Relaxed structures: Pt5PdNi6

In Pt5PdNi6, a fraction x of the Ni atoms was replaced by Co. Every composition used one cell of 12 atoms with 6 of these sites, and the atoms and the lattice relaxed.

Pt5PdNi6 (Immm), spin-polarized, relaxed in PBEsol:
{"group": "Immm", "cell": {"a": 3.787, "b": 7.139, "c": 11.363}, "sites": [["Ni", "4g", 0, 0.2502, 0], ["Ni", "8l", 0, 0.2499, 0.3329], ["Pd", "2b", 0, 0.5, 0.5], ["Pt", "2c", 0, 0, 0.5], ["Pt", "4i", 0, 0, 0.166], ["Pt", "4j", 0, 0.5, 0.167]]}

Pt5PdCo2Ni4 (Imm2), spin-polarized, relaxed in PBEsol:
{"group": "Imm2", "cell": {"a": 3.773, "b": 11.34, "c": 7.207}, "sites": [["Co", "4d", 0, 0.331, 0.7502], ["Ni", "2a", 0, 0, 0.2505], ["Ni", "2a", 0, 0, 0.7498], ["Ni", "4d", 0, 0.3306, 0.2498], ["Pd", "2b", 0, 0.5, 0.5007], ["Pt", "2b", 0, 0.5, 0.9995], ["Pt", "4d", 0, 0.1658, 0.0004], ["Pt", "4d", 0, 0.1668, 0.4994]]}

Pt5PdCo4Ni2 (Imm2), spin-polarized, relaxed in PBEsol:
{"group": "Imm2", "cell": {"a": 3.766, "b": 11.295, "c": 7.261}, "sites": [["Co", "2a", 0, 0, 0.2499], ["Co", "2a", 0, 0, 0.7499], ["Co", "4d", 0, 0.3358, 0.25], ["Ni", "4d", 0, 0.3338, 0.7501], ["Pd", "2b", 0, 0.5, 0.4994], ["Pt", "2b", 0, 0.5, 0.0001], ["Pt", "4d", 0, 0.1659, 0.0001], ["Pt", "4d", 0, 0.1671, 0.5002]]}

Pt5PdCo5Ni (Cm), spin-polarized, relaxed in PBEsol:
{"group": "Cm", "cell": {"a": 13.431, "b": 3.759, "c": 7.294, "beta": 122.88}, "sites": [["Co", "2a", 0.1668, 0.5, 0.9168], ["Co", "2a", 0.3341, 0, 0.0841], ["Co", "2a", 0.3358, 0, 0.5858], ["Co", "2a", 0.4971, 0.5, 0.247], ["Co", "2a", 0.4991, 0.5, 0.7491], ["Ni", "2a", 0.167, 0.5, 0.4172], ["Pd", "2a", 0.5, 0, 0.9997], ["Pt", "2a", 0.1659, 0, 0.1663], ["Pt", "2a", 0.1671, 0, 0.6671], ["Pt", "2a", 0.3329, 0.5, 0.3326], ["Pt", "2a", 0.3342, 0.5, 0.8344], ["Pt", "2a", 0.5, 0, 0.5001]]}
